Relaxed structures: PtNi3Al4

Films of PtNi3Al4 with (100) faces were cut to different thicknesses. Each has the bulk's composition, and bare surfaces. Indices refer to the conventional cell of the ordered crystal (I4/mmm). On the cubic axes of the simpler crystal in which Ni and Pt aren't told apart, (100) is of the type {110}. The in-plane lattice was held at the bulk's, and all atoms relaxed.

The (100) surface of PtNi3Al4 (I4/mmm), 4.1 Å film, relaxed in r2SCAN:
16
Lattice="11.7874 0 0 0 4.1123 0 0 0 15.0506" pbc="T T F"
Al 1.536 0 6.439
Al 10.252 0 6.439
Pt 0 2.056 6.443
Al 4.428 0 6.5
Al 7.359 0 6.5
Ni 3.001 2.056 6.615
Ni 5.894 2.056 6.624
Ni 8.786 2.056 6.615
Ni 0 0 8.427
Ni 2.893 0 8.436
Ni 8.895 0 8.436
Pt 5.894 0 8.607
Al 1.466 2.056 8.55
Al 4.358 2.056 8.612
Al 7.429 2.056 8.612
Al 10.322 2.056 8.55

The (100) surface of PtNi3Al4 (I4/mmm), 4.1 Å film, relaxed in PBEsol:
16
Lattice="11.7796 0 0 0 4.1084 0 0 0 15.0506" pbc="T T F"
Al 1.535 0 6.422
Al 10.244 0 6.422
Al 4.425 0 6.484
Al 7.355 0 6.484
Pt 0 2.054 6.458
Ni 2.994 2.054 6.627
Ni 5.89 2.054 6.64
Ni 8.785 2.054 6.627
Ni 0 0 8.411
Ni 2.895 0 8.424
Ni 8.884 0 8.424
Pt 5.89 0 8.592
Al 1.465 2.054 8.566
Al 4.354 2.054 8.629
Al 7.425 2.054 8.629
Al 10.315 2.054 8.566

The (100) surface of PtNi3Al4 (I4/mmm), 6.2 Å film, relaxed in r2SCAN:
24
Lattice="11.7874 0 0 0 4.1123 0 0 0 17.1012" pbc="T T F"
Al 4.393 0 6.396
Al 7.394 0 6.396
Al 1.543 0 6.45
Al 10.245 0 6.45
Pt 0 2.056 6.574
Ni 2.986 2.056 6.632
Ni 5.894 2.056 6.639
Ni 8.802 2.056 6.632
Ni 0 0 8.551
Ni 2.944 0 8.551
Pt 5.894 0 8.551
Ni 8.844 0 8.551
Al 1.529 2.056 8.551
Al 4.366 2.056 8.551
Al 7.422 2.056 8.551
Al 10.259 2.056 8.551
Pt 0 2.056 10.527
Ni 2.986 2.056 10.47
Ni 5.894 2.056 10.462
Ni 8.802 2.056 10.47
Al 1.543 0 10.651
Al 4.393 0 10.705
Al 7.394 0 10.705
Al 10.245 0 10.651

The (100) surface of PtNi3Al4 (I4/mmm), 6.2 Å film, relaxed in PBEsol:
24
Lattice="11.7796 0 0 0 4.1084 0 0 0 17.1012" pbc="T T F"
Al 1.54 0 6.444
Al 4.39 0 6.395
Al 7.389 0 6.395
Al 10.24 0 6.444
Pt 0 2.054 6.576
Ni 2.979 2.054 6.631
Ni 5.89 2.054 6.646
Ni 8.801 2.054 6.631
Ni 0 0 8.551
Ni 2.942 0 8.551
Pt 5.89 0 8.551
Ni 8.838 0 8.551
Al 1.526 2.054 8.551
Al 4.36 2.054 8.551
Al 7.42 2.054 8.551
Al 10.253 2.054 8.551
Pt 0 2.054 10.526
Ni 2.979 2.054 10.471
Ni 5.89 2.054 10.455
Ni 8.801 2.054 10.471
Al 1.54 0 10.658
Al 4.39 0 10.706
Al 7.389 0 10.706
Al 10.24 0 10.658

The (100) surface of PtNi3Al4 (I4/mmm), 8.2 Å film, relaxed in r2SCAN:
32
Lattice="11.7874 0 0 0 4.1123 0 0 0 19.1518" pbc="T T F"
Al 1.544 0 6.438
Al 4.417 0 6.41
Al 7.371 0 6.41
Al 10.244 0 6.438
Pt 0 2.056 6.538
Ni 3.011 2.056 6.608
Ni 8.777 2.056 6.608
Ni 5.894 2.056 6.672
Al 1.535 2.056 8.496
Al 10.252 2.056 8.496
Ni 0 0 8.593
Ni 2.939 0 8.576
Pt 5.894 0 8.623
Ni 8.848 0 8.576
Al 4.355 2.056 8.556
Al 7.432 2.056 8.556
Pt 0 2.056 10.528
Al 1.539 0 10.595
Al 10.249 0 10.595
Ni 2.955 2.056 10.575
Ni 5.894 2.056 10.559
Ni 8.833 2.056 10.575
Al 4.359 0 10.656
Al 7.429 0 10.656
Ni 0 0 12.48
Ni 2.883 0 12.544
Ni 8.905 0 12.544
Pt 5.894 0 12.614
Al 1.477 2.056 12.741
Al 4.35 2.056 12.714
Al 7.437 2.056 12.714
Al 10.31 2.056 12.741

The (100) surface of PtNi3Al4 (I4/mmm), 8.2 Å film, relaxed in PBEsol:
32
Lattice="11.7796 0 0 0 4.1084 0 0 0 19.1518" pbc="T T F"
Al 1.542 0 6.431
Al 4.413 0 6.406
Al 7.367 0 6.406
Al 10.237 0 6.431
Pt 0 2.054 6.544
Ni 3.005 2.054 6.612
Ni 8.775 2.054 6.612
Ni 5.89 2.054 6.679
Al 1.534 2.054 8.503
Al 10.246 2.054 8.503
Ni 0 0 8.594
Ni 2.94 0 8.571
Pt 5.89 0 8.619
Ni 8.84 0 8.571
Al 4.351 2.054 8.561
Al 7.429 2.054 8.561
Pt 0 2.054 10.533
Al 1.539 0 10.59
Al 4.356 0 10.649
Al 7.424 0 10.649
Al 10.241 0 10.59
Ni 2.95 2.054 10.58
Ni 5.89 2.054 10.558
Ni 8.83 2.054 10.58
Ni 0 0 12.473
Ni 2.885 0 12.54
Ni 8.894 0 12.54
Pt 5.89 0 12.607
Al 1.477 2.054 12.746
Al 4.347 2.054 12.721
Al 7.432 2.054 12.721
Al 10.303 2.054 12.746

The (100) surface of PtNi3Al4 (I4/mmm), 10.3 Å film, relaxed in r2SCAN:
40
Lattice="11.7874 0 0 0 4.1123 0 0 0 21.2024" pbc="T T F"
Al 1.538 0 6.436
Al 4.404 0 6.398
Al 7.384 0 6.398
Al 10.249 0 6.436
Pt 0 2.056 6.536
Ni 2.995 2.056 6.602
Ni 5.894 2.056 6.649
Ni 8.792 2.056 6.602
Al 1.524 2.056 8.51
Al 4.349 2.056 8.548
Al 7.439 2.056 8.548
Al 10.263 2.056 8.51
Ni 0 0 8.61
Ni 2.921 0 8.561
Pt 5.894 0 8.592
Ni 8.867 0 8.561
Al 1.547 0 10.601
Al 4.339 0 10.601
Al 7.448 0 10.601
Al 10.24 0 10.601
Pt 0 2.056 10.601
Ni 2.951 2.056 10.601
Ni 5.894 2.056 10.601
Ni 8.836 2.056 10.601
Ni 0 0 12.592
Ni 2.921 0 12.641
Pt 5.894 0 12.61
Ni 8.867 0 12.641
Al 1.524 2.056 12.693
Al 4.349 2.056 12.654
Al 7.439 2.056 12.654
Al 10.263 2.056 12.693
Ni 2.995 2.056 14.601
Ni 5.894 2.056 14.553
Ni 8.792 2.056 14.601
Pt 0 2.056 14.666
Al 1.538 0 14.766
Al 4.404 0 14.804
Al 7.384 0 14.804
Al 10.249 0 14.766

The (100) surface of PtNi3Al4 (I4/mmm), 10.3 Å film, relaxed in PBEsol:
40
Lattice="11.7796 0 0 0 4.1084 0 0 0 21.2024" pbc="T T F"
Al 1.537 0 6.43
Al 4.402 0 6.394
Al 7.377 0 6.394
Al 10.243 0 6.43
Pt 0 2.054 6.541
Ni 2.99 2.054 6.606
Ni 8.79 2.054 6.606
Ni 5.89 2.054 6.656
Al 1.523 2.054 8.514
Al 10.257 2.054 8.514
Ni 0 0 8.613
Ni 2.921 0 8.56
Pt 5.89 0 8.59
Ni 8.858 0 8.56
Al 4.347 2.054 8.552
Al 7.433 2.054 8.552
Al 1.546 0 10.601
Al 4.339 0 10.601
Al 7.441 0 10.601
Al 10.233 0 10.601
Pt 0 2.054 10.601
Ni 2.948 2.054 10.601
Ni 5.89 2.054 10.601
Ni 8.832 2.054 10.601
Ni 0 0 12.59
Ni 2.921 0 12.643
Pt 5.89 0 12.612
Ni 8.858 0 12.643
Al 1.523 2.054 12.688
Al 4.347 2.054 12.65
Al 7.433 2.054 12.65
Al 10.257 2.054 12.688
Ni 5.89 2.054 14.547
Ni 2.99 2.054 14.597
Ni 8.79 2.054 14.597
Pt 0 2.054 14.661
Al 1.537 0 14.773
Al 4.402 0 14.808
Al 7.377 0 14.808
Al 10.243 0 14.773
